Orthorhombic CdCuH2F2 from first principles

This crystal was built from MgZnH2F2 (Cmmm; itself made from MgF2 by substitution) by replacing Mg by Cd, then replacing Zn by Be, then replacing Be by Cu.

We optimised the atoms and lattice with plane-wave rev-vdW-DF2 in VASP, keeping the symmetry.

Computing times, on virtual CPUs of a shared server
Method | k-points | One run
rev-vdW-DF2 (VASP) | 8×8×11 | 2.9 min on 2 CPUs
r2SCAN+rVV10 (VASP) | 8×8×11 | 5.2 min on 4 CPUs
One run is the wall time to compute the 6-atom cell from scratch, at fixed geometry with those k-points, plus any analysis of its bands, orbitals and charges, which differs between methods.

The cell's proportions changed by 31% as it relaxed. A machine-learned potential finds that this structure, once disturbed, distorts and gains at least 163 meV per atom. The density of states is a broadened average over interpolated bands, and can be 20% or more from the value at the Fermi level itself.

data_CdCuH2F2
_symmetry_space_group_name_H-M 'Cmmm'
_symmetry_Int_Tables_number 65
_cell_length_a 5.882
_cell_length_b 7.546
_cell_length_c 2.99
_cell_angle_alpha 90
_cell_angle_beta 90
_cell_angle_gamma 90
loop_
_atom_site_label
_atom_site_fract_x
_atom_site_fract_y
_atom_site_fract_z
H1 0.1607 0 0.5
F1 0 0.2756 0
Cd1 0 0.5 0.5
Cu1 0 0 0

Formation energy (eV/atom): rev-vdW-DF2 gives −0.756
Volume per atom (Å³): rev-vdW-DF2 gives 11.06
Density of states at E_F (states/eV per atom): rev-vdW-DF2 gives 0.25

It has no band gap in rev-vdW-DF2, and the states at the Fermi level are mainly Cu d and F p.